Relaxed structures: MgZnO2

In MgZnO2, one Zn atom in 9 (site 1 of 2) was replaced by Al or Ga. All runs used one cell of 36 atoms, in which the atoms and the lattice relaxed.

MgZnO2 (C2/m), relaxed in PBE (VASP):
{"group": "C2/m", "cell": {"a": 13.22, "b": 3.043, "c": 6.065, "beta": 103.32}, "sites": [["Mg", "2d", 0, 0.5, 0.5], ["Mg", "4i", 0.1677, 0, 0.3319], ["O", "4i", 0.002, 0, 0.2575], ["O", "4i", 0.1666, 0.5, 0.576], ["O", "4i", 0.1667, 0.5, 0.088], ["Zn", "2b", 0, 0.5, 0], ["Zn", "4i", 0.1654, 0, 0.831]]}

Al substituting for Zn (site 1 of 2) in MgZnO2 (C2/m), 1 in 9, relaxed in PBE (VASP):
{"group": "P-1", "cell": {"a": 6.777, "b": 8.048, "c": 8.078, "alpha": 64.41, "beta": 85.21, "gamma": 65.37}, "sites": [["Al", "1c", 0, 0.5, 0], ["Mg", "1b", 0, 0, 0.5], ["Mg", "2i", 0.1134, 0.0558, 0.1086], ["Mg", "2i", 0.2187, 0.6128, 0.2241], ["Mg", "2i", 0.3359, 0.6659, 0.8332], ["Mg", "2i", 0.4463, 0.7207, 0.4425], ["O", "2i", 0.0033, 0.735, 0.7688], ["O", "2i", 0.0947, 0.3242, 0.8782], ["O", "2i", 0.112, 0.8115, 0.3571], ["O", "2i", 0.2176, 0.8616, 0.973], ["O", "2i", 0.2255, 0.3618, 0.4731], ["O", "2i", 0.3155, 0.4292, 0.0758], ["O", "2i", 0.3262, 0.9081, 0.584], ["O", "2i", 0.4431, 0.9698, 0.1971], ["O", "2i", 0.4528, 0.4749, 0.6932], ["Zn", "2i", 0.1125, 0.5558, 0.6114], ["Zn", "2i", 0.2256, 0.1053, 0.7186], ["Zn", "2i", 0.3346, 0.1654, 0.3351], ["Zn", "2i", 0.4455, 0.2227, 0.9434]]}

Ga substituting for Zn (site 1 of 2) in MgZnO2 (C2/m), 1 in 9, relaxed in PBE (VASP):
{"group": "P-1", "cell": {"a": 6.811, "b": 8.058, "c": 8.081, "alpha": 64.6, "beta": 85.14, "gamma": 65.22}, "sites": [["Ga", "1c", 0, 0.5, 0], ["Mg", "1b", 0, 0, 0.5], ["Mg", "2i", 0.1135, 0.0536, 0.1097], ["Mg", "2i", 0.2207, 0.6123, 0.2248], ["Mg", "2i", 0.3354, 0.667, 0.8323], ["Mg", "2i", 0.4466, 0.7211, 0.4427], ["O", "2i", 0.0038, 0.745, 0.7589], ["O", "2i", 0.1001, 0.3154, 0.8714], ["O", "2i", 0.114, 0.8098, 0.3577], ["O", "2i", 0.217, 0.8604, 0.9736], ["O", "2i", 0.2258, 0.3617, 0.4717], ["O", "2i", 0.3264, 0.4257, 0.0788], ["O", "2i", 0.3274, 0.9098, 0.5838], ["O", "2i", 0.4418, 0.9706, 0.1967], ["O", "2i", 0.4512, 0.4748, 0.6926], ["Zn", "2i", 0.1127, 0.5572, 0.6089], ["Zn", "2i", 0.2242, 0.1069, 0.7198], ["Zn", "2i", 0.3357, 0.164, 0.3362], ["Zn", "2i", 0.448, 0.2217, 0.944]]}
